Relaxed structures: Zn3SeTe2

Films of Zn3SeTe2 with (010) faces were cut to different thicknesses. Each has the bulk's composition, and bare surfaces. Indices refer to the conventional cell of the ordered crystal (Cc). On the cubic axes of the simpler crystal in which Se and Te aren't told apart, (010) is of the type {110}. The in-plane lattice was held at the bulk's, and all atoms relaxed.

Zn3SeTe2 (Cc), relaxed in r2SCAN+D4:
{"group": "Cc", "cell": {"a": 7.274, "b": 12.6, "c": 7.271, "beta": 109.42}, "sites": [["Se", "4a", 0.1147, 0.0801, 0.3626], ["Te", "4a", 0.1147, 0.2471, 0.8636], ["Te", "4a", 0.1153, 0.4154, 0.3634], ["Zn", "4a", 0, 0.0751, 0.0007], ["Zn", "4a", 0.4732, 0.0835, 0.481], ["Zn", "4a", 0.4956, 0.2603, 0.9821]]}

The (010) surface of Zn3SeTe2 (Cc), 6.3 Å film, relaxed in HSE06:
12
Lattice="7.3399 -0.001 0 -2.4397 6.9266 0 0 0 17.3909" pbc="T T F"
Te 4.838 4.255 6.328
Se 2.349 0.82 6.528
Zn 2.567 3.175 6.978
Zn -2.239 6.757 6.978
Zn 3.355 0.107 8.668
Te 5.897 0.906 8.695
Zn 5.806 3.57 8.723
Te 1.007 4.37 8.695
Zn 2.651 3.294 10.413
Zn -2.323 6.639 10.412
Se 4.799 4.283 10.863
Te 2.388 0.793 11.063

The (010) surface of Zn3SeTe2 (Cc), 6.3 Å film, relaxed in PBEsol:
12
Lattice="7.2467 -0.0005 0 -2.4082 6.839 0 0 0 17.3909" pbc="T T F"
Te 4.785 4.196 6.354
Se 2.328 0.804 6.523
Zn 2.542 3.127 7.03
Zn -2.199 6.668 7.03
Zn 3.294 0.119 8.658
Te 5.806 0.907 8.695
Zn 5.713 3.538 8.733
Te 0.979 4.326 8.695
Zn 2.628 3.248 10.361
Zn -2.285 6.547 10.361
Se 4.747 4.223 10.868
Te 2.366 0.777 11.037

The (010) surface of Zn3SeTe2 (Cc), 6.3 Å film, relaxed in r2SCAN:
12
Lattice="7.3008 -0.0015 0 -2.4272 6.8891 0 0 0 17.3909" pbc="T T F"
Te 4.81 4.234 6.327
Se 2.336 0.816 6.543
Zn 2.561 3.154 7.007
Zn -2.221 6.715 7.007
Zn 3.331 0.111 8.678
Te 5.86 0.905 8.695
Zn 5.768 3.555 8.713
Te 0.996 4.35 8.695
Zn 2.643 3.269 10.384
Zn -2.303 6.599 10.384
Se 4.773 4.259 10.848
Te 2.373 0.79 11.063

The (010) surface of Zn3SeTe2 (Cc), 6.3 Å film, relaxed in r2SCAN+D4:
12
Lattice="7.2708 -0.0018 0 -2.4174 6.861 0 0 0 17.3909" pbc="T T F"
Te 4.795 4.213 6.323
Se 2.331 0.809 6.54
Zn 2.549 3.143 7.005
Zn -2.215 6.688 7.005
Zn 3.312 0.114 8.679
Te 5.835 0.901 8.695
Zn 5.739 3.543 8.712
Te 0.991 4.333 8.695
Zn 2.629 3.257 10.386
Zn -2.295 6.574 10.386
Se 4.758 4.239 10.851
Te 2.368 0.783 11.068

The (010) surface of Zn3SeTe2 (Cc), 12.6 Å film, relaxed in HSE06:
24
Lattice="7.3399 -0.001 0 -2.4397 6.9266 0 0 0 23.6723" pbc="T T F"
Te 4.882 4.218 6.317
Se 2.391 0.801 6.395
Zn 2.632 3.115 7.024
Zn -2.15 6.712 6.982
Zn 3.481 0.022 8.44
Te 5.977 0.848 8.67
Zn 5.895 3.502 8.65
Te 1.085 4.319 8.731
Te 2.33 0.841 10.726
Se 4.767 4.298 10.764
Zn 4.765 6.786 10.823
Zn 2.381 3.508 10.932
Zn 6.051 3.508 12.74
Zn 1.095 6.787 12.85
Te 6 0.84 12.947
Se 1.097 4.298 12.908
Te 4.755 4.318 14.941
Te 2.307 0.849 15.003
Zn 2.225 3.502 15.022
Zn 7.151 0.022 15.233
Zn -1.038 3.115 16.648
Zn 1.52 6.712 16.691
Se 6.061 0.801 17.277
Te 1.212 4.218 17.356

The (010) surface of Zn3SeTe2 (Cc), 12.6 Å film, relaxed in PBEsol:
24
Lattice="7.2467 -0.0005 0 -2.4082 6.839 0 0 0 23.6723" pbc="T T F"
Se 2.367 0.787 6.431
Te 4.829 4.158 6.375
Zn 2.61 3.066 7.11
Zn -2.108 6.619 7.07
Zn 3.426 0.03 8.472
Te 5.894 0.841 8.717
Zn 5.813 3.462 8.693
Te 1.065 4.271 8.777
Te 2.298 0.833 10.732
Se 4.703 4.245 10.777
Zn 4.702 6.701 10.839
Zn 2.351 3.466 10.944
Zn 5.974 3.466 12.728
Zn 1.078 6.702 12.834
Te 5.921 0.833 12.941
Se 1.08 4.245 12.895
Te 4.688 4.271 14.896
Te 2.27 0.842 14.955
Zn 2.19 3.462 14.979
Zn 7.049 0.03 15.201
Zn -1.013 3.066 16.562
Zn 1.515 6.619 16.603
Se 5.991 0.787 17.241
Te 1.206 4.158 17.298

The (010) surface of Zn3SeTe2 (Cc), 12.6 Å film, relaxed in r2SCAN:
24
Lattice="7.3008 -0.0015 0 -2.4272 6.8891 0 0 0 23.6723" pbc="T T F"
Te 4.857 4.193 6.34
Se 2.379 0.796 6.422
Zn -2.129 6.669 7.023
Zn 2.627 3.092 7.066
Zn 3.457 0.026 8.461
Te 5.942 0.844 8.684
Zn 5.86 3.484 8.668
Te 1.077 4.298 8.748
Te 2.315 0.837 10.735
Se 4.74 4.275 10.769
Zn 4.736 6.749 10.824
Zn 2.367 3.491 10.937
Zn 6.018 3.491 12.735
Zn 1.085 6.75 12.848
Te 5.965 0.836 12.938
Se 1.089 4.276 12.903
Te 4.727 4.297 14.924
Te 2.292 0.845 14.988
Zn 2.21 3.485 15.004
Zn 7.108 0.025 15.211
Zn -1.023 3.093 16.606
Zn 1.521 6.668 16.65
Se 6.029 0.796 17.25
Te 1.207 4.194 17.332

The (010) surface of Zn3SeTe2 (Cc), 12.6 Å film, relaxed in r2SCAN+D4:
24
Lattice="7.2708 -0.0018 0 -2.4174 6.861 0 0 0 23.6723" pbc="T T F"
Te 4.841 4.172 6.347
Se 2.372 0.791 6.427
Zn -2.122 6.642 7.034
Zn 2.615 3.08 7.079
Zn 3.44 0.027 8.469
Te 5.918 0.84 8.697
Zn 5.834 3.471 8.677
Te 1.072 4.28 8.763
Te 2.305 0.835 10.737
Se 4.72 4.257 10.771
Zn 4.716 6.721 10.83
Zn 2.358 3.477 10.944
Zn 5.994 3.476 12.728
Zn 1.081 6.722 12.842
Te 5.94 0.834 12.936
Se 1.084 4.258 12.901
Te 4.707 4.28 14.91
Te 2.282 0.841 14.975
Zn 2.198 3.472 14.996
Zn 7.075 0.026 15.203
Zn -1.02 3.081 16.593
Zn 1.514 6.641 16.638
Se 6.008 0.79 17.246
Te 1.206 4.173 17.325

The (010) surface of Zn3SeTe2 (Cc), 18.8 Å film, relaxed in HSE06:
36
Lattice="7.3399 -0.001 0 -2.4397 6.9266 0 0 0 29.9538" pbc="T T F"
Te 4.908 4.202 6.275
Se 2.416 0.781 6.368
Zn -2.129 6.696 6.943
Zn 2.657 3.1 6.971
Zn 3.499 0.01 8.421
Te 5.998 0.834 8.63
Zn 5.916 3.487 8.614
Te 1.106 4.303 8.67
Te 2.353 0.822 10.714
Se 4.793 4.282 10.729
Zn 4.787 6.769 10.776
Zn 2.408 3.492 10.857
Zn 6.071 3.495 12.722
Se 1.113 4.29 12.818
Te 6.009 0.832 12.891
Zn 1.11 6.776 12.863
Zn 2.289 3.46 14.841
Te 4.797 4.286 14.925
Te 2.347 0.823 15.029
Zn 4.739 6.922 15.113
Se 6.003 0.826 17.136
Zn 6 3.312 17.091
Te 1.12 4.295 17.063
Zn 3.621 0.032 17.232
Zn 7.298 0.028 19.097
Se 2.343 0.819 19.224
Zn 2.337 3.306 19.178
Te 4.803 4.285 19.24
Zn 3.466 0.025 21.34
Te 5.995 0.84 21.283
Te 1.108 4.298 21.324
Zn 5.95 3.473 21.533
Zn 2.76 3.232 23.011
Zn -2.232 6.563 22.983
Se 4.866 4.244 23.586
Te 2.458 0.739 23.679

The (010) surface of Zn3SeTe2 (Cc), 18.8 Å film, relaxed in PBEsol:
36
Lattice="7.2467 -0.0005 0 -2.4082 6.839 0 0 0 29.9538" pbc="T T F"
Se 2.394 0.765 6.446
Te 4.857 4.141 6.375
Zn 2.636 3.05 7.097
Zn -2.087 6.602 7.069
Zn 3.444 0.018 8.497
Te 5.915 0.827 8.715
Zn 5.834 3.448 8.7
Te 1.086 4.255 8.755
Te 2.32 0.815 10.763
Se 4.73 4.229 10.785
Zn 4.723 6.684 10.829
Zn 2.378 3.451 10.907
Zn 5.996 3.452 12.751
Se 1.097 4.237 12.843
Te 5.932 0.823 12.921
Zn 1.094 6.691 12.888
Zn 2.259 3.417 14.838
Te 4.735 4.233 14.925
Te 2.316 0.814 15.028
Zn 4.678 6.836 15.116
Te 1.104 4.243 17.033
Se 5.924 0.818 17.11
Zn 5.921 3.272 17.066
Zn 3.577 0.032 17.203
Zn 7.205 0.031 19.047
Zn 2.304 3.265 19.125
Se 2.311 0.809 19.169
Te 4.74 4.234 19.191
Te 5.913 0.835 21.199
Te 1.088 4.247 21.239
Zn 3.415 0.029 21.254
Zn 5.864 3.437 21.457
Zn 2.741 3.183 22.885
Zn -2.192 6.47 22.857
Se 4.814 4.185 23.508
Te 2.438 0.721 23.579

The (010) surface of Zn3SeTe2 (Cc), 18.8 Å film, relaxed in r2SCAN:
36
Lattice="7.3008 -0.0015 0 -2.4272 6.8891 0 0 0 29.9538" pbc="T T F"
Te 4.884 4.177 6.316
Se 2.405 0.775 6.413
Zn 2.653 3.076 7.031
Zn -2.108 6.652 7.002
Zn 3.476 0.013 8.461
Zn 5.881 3.47 8.649
Te 5.964 0.83 8.663
Te 1.098 4.282 8.704
Te 2.338 0.819 10.74
Se 4.766 4.259 10.752
Zn 4.758 6.732 10.798
Zn 2.395 3.475 10.878
Zn 6.04 3.476 12.732
Se 1.106 4.268 12.828
Te 5.976 0.827 12.903
Zn 1.102 6.739 12.877
Zn 2.275 3.442 14.839
Te 4.77 4.264 14.922
Te 2.333 0.82 15.031
Zn 4.712 6.886 15.115
Se 5.97 0.822 17.126
Zn 5.966 3.293 17.077
Te 1.112 4.272 17.051
Zn 3.603 0.032 17.222
Zn 7.259 0.03 19.076
Se 2.329 0.815 19.202
Zn 2.322 3.288 19.156
Te 4.775 4.263 19.213
Te 5.962 0.837 21.249
Zn 3.445 0.026 21.305
Te 1.1 4.275 21.291
Zn 5.913 3.457 21.493
Zn -2.211 6.521 22.923
Zn 2.756 3.207 22.952
Se 4.841 4.219 23.541
Te 2.447 0.733 23.638

The (010) surface of Zn3SeTe2 (Cc), 18.8 Å film, relaxed in r2SCAN+D4:
36
Lattice="7.2708 -0.0018 0 -2.4174 6.861 0 0 0 29.9538" pbc="T T F"
Te 4.868 4.156 6.336
Se 2.399 0.77 6.431
Zn -2.101 6.625 7.026
Zn 2.641 3.065 7.055
Zn 3.459 0.015 8.483
Te 5.939 0.826 8.689
Zn 5.855 3.457 8.67
Te 1.093 4.265 8.73
Te 2.328 0.816 10.758
Se 4.746 4.241 10.767
Zn 4.738 6.704 10.816
Zn 2.386 3.461 10.895
Zn 6.016 3.462 12.738
Se 1.101 4.25 12.836
Te 5.952 0.824 12.913
Zn 1.097 6.711 12.887
Zn 2.265 3.428 14.838
Te 4.75 4.246 14.92
Te 2.324 0.816 15.033
Zn 4.692 6.857 15.116
Te 1.108 4.255 17.041
Se 5.945 0.819 17.118
Zn 5.941 3.28 17.067
Zn 3.589 0.032 17.216
Zn 7.23 0.03 19.059
Zn 2.311 3.275 19.138
Se 2.319 0.811 19.187
Te 4.755 4.246 19.196
Te 5.937 0.833 21.224
Zn 3.428 0.027 21.284
Te 1.095 4.257 21.265
Zn 5.885 3.445 21.47
Zn 2.743 3.194 22.927
Zn -2.203 6.496 22.899
Se 4.825 4.199 23.522
Te 2.442 0.727 23.618
